Orthorhombic CTiO4 from first principles

This crystal was derived from GeSiO4 (Cmmm; itself made from SiO2 by substitution) by replacing Si by Ti, then replacing Ge by C.

How was it computed?
The geometry is from PBEsol (GPAW, 800 eV cutoff) under symmetry constraints. Single-point runs followed with the hybrid HSE06 (VASP). Values from the machine-learned potential MACE-MPA-0 follow a separate relaxation.

Computing times, on virtual CPUs of a shared server
Method | k-points | One run
PBEsol (GPAW) | 5×5×8 | 69 s on 2 CPUs
SCAN (VASP) | 5×5×8 | not given
HSE06 (VASP) | 3×3×5 | not given
MACE-MPA-0 | n/a | under 1 s on 1 CPU
One run is the wall time to compute the 6-atom cell from scratch, at fixed geometry with those k-points, plus any analysis of its bands, orbitals and charges, which differs between methods.

A machine-learned potential finds that this structure, once disturbed, distorts and gains at least 1001 meV per atom. The formation energy's elemental references include diamond-cubic C.

What does the calculation predict?
Band gap (eV): PBEsol gives 0.00, HSE06 gives 1.04
Formation energy (eV/atom): PBEsol gives −1.060, MACE-MPA-0 gives −1.114
Volume per atom (Å³): PBEsol gives 8.14, MACE-MPA-0 gives 8.57
Highest TO phonon at Γ (cm⁻¹): PBEsol gives 871, MACE-MPA-0 gives 823

It has no band gap in PBEsol. LDA+U in the program Quantum ESPRESSO has no result, as its cell changes shape by over a third as it relaxes.

What is known of its stability?
At 0 K, PBEsol finds it unstable, with imaginary vibration at the zone centre (down to 755i cm⁻¹).

Where are the atoms?
data_CTiO4
_symmetry_space_group_name_H-M 'Cmmm'
_symmetry_Int_Tables_number 65
_cell_length_a 6.111
_cell_length_b 6.179
_cell_length_c 2.588
_cell_angle_alpha 90
_cell_angle_beta 90
_cell_angle_gamma 90
loop_
_atom_site_label
_atom_site_fract_x
_atom_site_fract_y
_atom_site_fract_z
O1 0 0.3277 0
O2 0.224 0 0.5
Ti1 0 0 0
C1 0 0.5 0.5